Relaxed structures: SnF4

Sheets with different numbers of (001) layers were taken from layered SnF4, stacked as in the bulk. Each sheet stands free in vacuum, and its atoms and in-plane lattice relaxed.

A sheet of SnF4 (I4/mmm), 1 layer, unstable to distortion according to a learned potential, relaxed in PBE+D3(BJ) (Quantum ESPRESSO):
5
Lattice="4.1611 0 0 0 4.1611 0 0 0 16.8033" pbc="T T F"
F 0 0 6.503
Sn 0 0 8.402
F 2.081 0 8.402
F 0 2.081 8.402
F 0 0 10.301

A sheet of SnF4 (I4/mmm), 1 layer, unstable to distortion according to a learned potential, relaxed in LDA (CP2K):
5
Lattice="4.0792 0 0 0 4.0792 0 0 0 16.8033" pbc="T T F"
F 0 0 6.549
Sn 0 0 8.402
F 2.04 0 8.402
F 0 2.04 8.402
F 0 0 10.255

A sheet of SnF4 (I4/mmm), 2 layers, relaxed in r2SCAN+D3(BJ) (our DFT code):
10
Lattice="4.0823 0 0 0 4.0823 0 0 0 20.8831" pbc="T T F"
F 0 0 6.632
Sn 0 0 8.503
F 2.041 0 8.484
F 0 2.041 8.484
F 0 0 10.391
F 2.041 2.041 10.492
F 2.041 0 12.399
F 0 2.041 12.399
Sn 2.041 2.041 12.38
F 2.041 2.041 14.251

A sheet of SnF4 (I4/mmm), 2 layers, relaxed in PBE+D3(BJ) (Quantum ESPRESSO):
10
Lattice="4.1523 0 0 0 4.1523 0 0 0 20.8831" pbc="T T F"
F 0 0 6.511
Sn 0 0 8.41
F 2.076 0 8.391
F 0 2.076 8.391
F 0 0 10.319
F 2.076 2.076 10.564
F 2.076 0 12.492
F 0 2.076 12.492
Sn 2.076 2.076 12.473
F 2.076 2.076 14.372

A sheet of SnF4 (I4/mmm), 2 layers, relaxed in LDA (CP2K):
10
Lattice="4.0606 0 0 0 4.0606 0 0 0 20.8831" pbc="T T F"
F 0 0 6.733
Sn 0 0 8.586
F 2.03 0 8.577
F 0 2.03 8.577
F 2.03 2.03 10.424
F 0 0 10.459
F 2.03 0 12.306
F 0 2.03 12.306
Sn 2.03 2.03 12.297
F 2.03 2.03 14.15

A sheet of SnF4 (I4/mmm), 3 layers, relaxed in PBE+D3(BJ) (Quantum ESPRESSO):
15
Lattice="4.1496 0 0 0 4.1496 0 0 0 24.9629" pbc="T T F"
F 0 0 6.518
Sn 0 0 8.417
F 2.075 0 8.399
F 0 2.075 8.399
F 0 0 10.326
F 2.075 2.075 10.572
F 2.075 0 12.481
F 0 2.075 12.481
Sn 2.075 2.075 12.481
F 2.075 2.075 14.39
F 0 0 14.637
Sn 0 0 16.546
F 2.075 0 16.564
F 0 2.075 16.564
F 0 0 18.445

A sheet of SnF4 (I4/mmm), 3 layers, relaxed in LDA (CP2K):
15
Lattice="4.0544 0 0 0 4.0544 0 0 0 24.9629" pbc="T T F"
F 0 0 6.901
F 2.027 0 8.743
F 0 2.027 8.743
Sn 0 0 8.754
F 0 0 10.627
F 2.027 2.027 10.609
F 2.027 0 12.481
F 0 2.027 12.481
Sn 2.027 2.027 12.481
F 0 0 14.336
F 2.027 2.027 14.354
Sn 0 0 16.209
F 2.027 0 16.22
F 0 2.027 16.22
F 0 0 18.062

A sheet of SnF4 (I4/mmm), 4 layers, relaxed in r2SCAN+D3(BJ) (our DFT code):
20
Lattice="4.0757 0 0 0 4.0757 0 0 0 29.0427" pbc="T T F"
F 0 0 6.821
Sn 0 0 8.692
F 2.038 0 8.674
F 0 2.038 8.674
F 0 0 10.579
F 2.038 2.038 10.689
F 2.038 0 12.578
F 0 2.038 12.578
Sn 2.038 2.038 12.577
F 2.038 2.038 14.464
F 0 0 14.579
Sn 0 0 16.466
F 2.038 0 16.465
F 0 2.038 16.465
F 0 0 18.353
F 2.038 2.038 18.463
F 2.038 0 20.369
F 0 2.038 20.369
Sn 2.038 2.038 20.351
F 2.038 2.038 22.222

A sheet of SnF4 (I4/mmm), 4 layers, relaxed in PBE+D3(BJ) (Quantum ESPRESSO):
20
Lattice="4.1482 0 0 0 4.1482 0 0 0 29.0427" pbc="T T F"
F 0 0 6.527
Sn 0 0 8.426
F 2.074 0 8.408
F 0 2.074 8.408
F 0 0 10.335
F 2.074 2.074 10.58
F 2.074 0 12.49
F 0 2.074 12.49
Sn 2.074 2.074 12.49
F 2.074 2.074 14.398
F 0 0 14.645
Sn 0 0 16.553
F 2.074 0 16.553
F 0 2.074 16.553
F 0 0 18.462
F 2.074 2.074 18.707
F 2.074 0 20.634
F 0 2.074 20.634
Sn 2.074 2.074 20.616
F 2.074 2.074 22.516

A sheet of SnF4 (I4/mmm), 4 layers, relaxed in LDA (CP2K):
20
Lattice="4.0519 0 0 0 4.0519 0 0 0 29.0427" pbc="T T F"
F 0 0 7.076
Sn 0 0 8.93
F 2.026 0 8.92
F 0 2.026 8.92
F 0 0 10.803
F 2.026 2.026 10.778
F 2.026 0 12.651
F 0 2.026 12.651
Sn 2.026 2.026 12.651
F 0 0 14.519
F 2.026 2.026 14.523
Sn 0 0 16.392
F 2.026 0 16.392
F 0 2.026 16.392
F 2.026 2.026 18.24
F 0 0 18.265
F 2.026 0 20.123
F 0 2.026 20.123
Sn 2.026 2.026 20.113
F 2.026 2.026 21.967
